Relaxed structures: Zr2AuAl2

Films of Zr2AuAl2 with (100) faces were cut to different thicknesses. Each has the bulk's composition, and bare surfaces. Indices refer to the conventional cell of the ordered crystal (P4/mbm). The in-plane lattice was held at the bulk's, and all atoms relaxed.

Zr2AuAl2 (P4/mbm), relaxed in PBEsol:
{"group": "P4/mbm", "cell": {"a": 6.565, "c": 4.276}, "sites": [["Al", "4h", 0.1376, 0.3624, 0.5], ["Au", "2b", 0, 0, 0.5], ["Zr", "4g", 0.1637, 0.6637, 0]]}

The (100) surface of Zr2AuAl2 (P4/mbm), 9.8 Å film, relaxed in r2SCAN:
15
Lattice="6.5919 0 0 0 4.3241 0 0 0 21.7147" pbc="T T F"
Al 0.957 2.162 6.468
Zr 5.215 0 6.681
Au 3.348 2.162 7.61
Al 5.814 2.162 8.42
Zr 1.189 0 8.485
Zr 4.499 0 9.821
Al 2.393 2.162 9.946
Au 0 2.162 10.857
Al 4.199 2.162 11.768
Zr 2.093 0 11.894
Zr 5.403 0 13.23
Al 0.777 2.162 13.294
Au 3.244 2.162 14.105
Zr 1.377 0 15.033
Al 5.635 2.162 15.247

The (100) surface of Zr2AuAl2 (P4/mbm), 9.8 Å film, relaxed in PBEsol:
15
Lattice="6.5649 0 0 0 4.2764 0 0 0 21.7147" pbc="T T F"
Al 0.959 2.138 6.485
Zr 5.172 0 6.717
Au 3.335 2.138 7.618
Al 5.789 2.138 8.436
Zr 1.167 0 8.507
Zr 4.482 0 9.828
Al 2.386 2.138 9.948
Au 0 2.138 10.857
Al 4.179 2.138 11.766
Zr 2.083 0 11.886
Zr 5.398 0 13.207
Al 0.775 2.138 13.278
Au 3.23 2.138 14.097
Zr 1.392 0 14.998
Al 5.606 2.138 15.23

The (100) surface of Zr2AuAl2 (P4/mbm), 13.1 Å film, relaxed in r2SCAN:
20
Lattice="6.5919 0 0 0 4.3241 0 0 0 24.9971" pbc="T T F"
Al 0.94 2.162 6.438
Zr 5.233 0 6.647
Au 3.34 2.162 7.614
Zr 1.199 0 8.45
Al 5.82 2.162 8.394
Zr 4.481 0 9.781
Al 2.354 2.162 9.936
Au 6.56 2.162 10.846
Al 4.163 2.162 11.76
Zr 2.164 0 11.892
Zr 5.46 0 13.105
Al 0.867 2.162 13.237
Au 3.264 2.162 14.152
Al 5.65 2.162 15.062
Zr 1.185 0 15.216
Zr 4.495 0 16.548
Al 2.524 2.162 16.603
Au 0.045 2.162 17.384
Zr 1.937 0 18.35
Al 4.236 2.162 18.559

The (100) surface of Zr2AuAl2 (P4/mbm), 13.1 Å film, relaxed in PBEsol:
20
Lattice="6.5649 0 0 0 4.2764 0 0 0 24.9971" pbc="T T F"
Al 0.947 2.138 6.462
Zr 5.187 0 6.692
Au 3.33 2.138 7.625
Al 5.798 2.138 8.421
Zr 1.18 0 8.479
Zr 4.463 0 9.792
Al 2.352 2.138 9.943
Au 6.542 2.138 10.858
Al 4.152 2.138 11.757
Zr 2.156 0 11.897
Zr 5.438 0 13.1
Al 0.869 2.138 13.24
Au 3.26 2.138 14.139
Al 5.634 2.138 15.054
Zr 1.181 0 15.205
Zr 4.462 0 16.518
Al 2.515 2.138 16.576
Au 0.047 2.138 17.372
Zr 1.905 0 18.305
Al 4.229 2.138 18.535

The (100) surface of Zr2AuAl2 (P4/mbm), 16.4 Å film, relaxed in r2SCAN:
25
Lattice="6.5919 0 0 0 4.3241 0 0 0 28.2796" pbc="T T F"
Al 0.943 2.162 6.434
Zr 5.243 0 6.636
Au 3.344 2.162 7.605
Al 5.824 2.162 8.391
Zr 1.2 0 8.45
Zr 4.483 0 9.769
Al 2.363 2.162 9.928
Au 6.573 2.162 10.847
Al 4.174 2.162 11.745
Zr 2.19 0 11.888
Zr 5.495 0 13.067
Al 0.91 2.162 13.23
Au 3.296 2.162 14.14
Al 5.682 2.162 15.05
Zr 1.097 0 15.213
Zr 4.402 0 16.391
Al 2.418 2.162 16.535
Au 0.019 2.162 17.433
Al 4.228 2.162 18.351
Zr 2.109 0 18.511
Zr 5.392 0 19.829
Al 0.768 2.162 19.888
Au 3.248 2.162 20.675
Zr 1.349 0 21.644
Al 5.649 2.162 21.846

The (100) surface of Zr2AuAl2 (P4/mbm), 16.4 Å film, relaxed in PBEsol:
25
Lattice="6.5649 0 0 0 4.2764 0 0 0 28.2796" pbc="T T F"
Al 0.947 2.138 6.465
Zr 5.19 0 6.69
Au 3.331 2.138 7.622
Al 5.799 2.138 8.425
Zr 1.177 0 8.488
Zr 4.463 0 9.788
Al 2.358 2.138 9.942
Au 6.551 2.138 10.865
Al 4.158 2.138 11.754
Zr 2.178 0 11.898
Zr 5.474 0 13.067
Al 0.907 2.138 13.237
Au 3.282 2.138 14.14
Al 5.657 2.138 15.042
Zr 1.091 0 15.213
Zr 4.386 0 16.382
Al 2.407 2.138 16.526
Au 0.014 2.138 17.414
Al 4.207 2.138 18.337
Zr 2.101 0 18.491
Zr 5.388 0 19.791
Al 0.766 2.138 19.855
Au 3.234 2.138 20.657
Zr 1.375 0 21.59
Al 5.618 2.138 21.815

The (100) surface of Zr2AuAl2 (P4/mbm), 19.7 Å film, relaxed in r2SCAN:
30
Lattice="6.5919 0 0 0 4.3241 0 0 0 31.562" pbc="T T F"
Al 0.938 2.162 6.429
Zr 5.237 0 6.63
Au 3.339 2.162 7.6
Zr 1.193 0 8.446
Al 5.818 2.162 8.385
Zr 4.477 0 9.761
Al 2.358 2.162 9.923
Au 6.568 2.162 10.839
Al 4.168 2.162 11.741
Zr 2.188 0 11.882
Zr 5.494 0 13.053
Al 0.907 2.162 13.221
Au 3.291 2.162 14.142
Al 5.68 2.162 15.035
Zr 1.078 0 15.209
Zr 4.374 0 16.353
Al 2.384 2.162 16.527
Au 6.587 2.162 17.42
Al 4.203 2.162 18.341
Zr 2.198 0 18.509
Zr 5.484 0 19.68
Al 0.872 2.162 19.821
Au 3.272 2.162 20.723
Al 5.654 2.162 21.639
Zr 1.181 0 21.801
Zr 4.489 0 23.116
Al 2.522 2.162 23.177
Au 0.043 2.162 23.962
Zr 1.941 0 24.932
Al 4.234 2.162 25.133

The (100) surface of Zr2AuAl2 (P4/mbm), 19.7 Å film, relaxed in PBEsol:
30
Lattice="6.5649 0 0 0 4.2764 0 0 0 31.562" pbc="T T F"
Al 0.945 2.138 6.465
Zr 5.188 0 6.69
Au 3.329 2.138 7.624
Al 5.797 2.138 8.425
Zr 1.175 0 8.489
Zr 4.46 0 9.787
Al 2.356 2.138 9.944
Au 6.548 2.138 10.864
Al 4.155 2.138 11.756
Zr 2.178 0 11.9
Zr 5.473 0 13.062
Al 0.905 2.138 13.235
Au 3.279 2.138 14.148
Al 5.658 2.138 15.039
Zr 1.073 0 15.213
Zr 4.356 0 16.349
Al 2.375 2.138 16.523
Au 6.561 2.138 17.414
Al 4.188 2.138 18.327
Zr 2.19 0 18.5
Zr 5.461 0 19.662
Al 0.872 2.138 19.806
Au 3.266 2.138 20.698
Al 5.638 2.138 21.618
Zr 1.178 0 21.775
Zr 4.458 0 23.073
Al 2.515 2.138 23.137
Au 0.046 2.138 23.938
Zr 1.905 0 24.872
Al 4.227 2.138 25.097
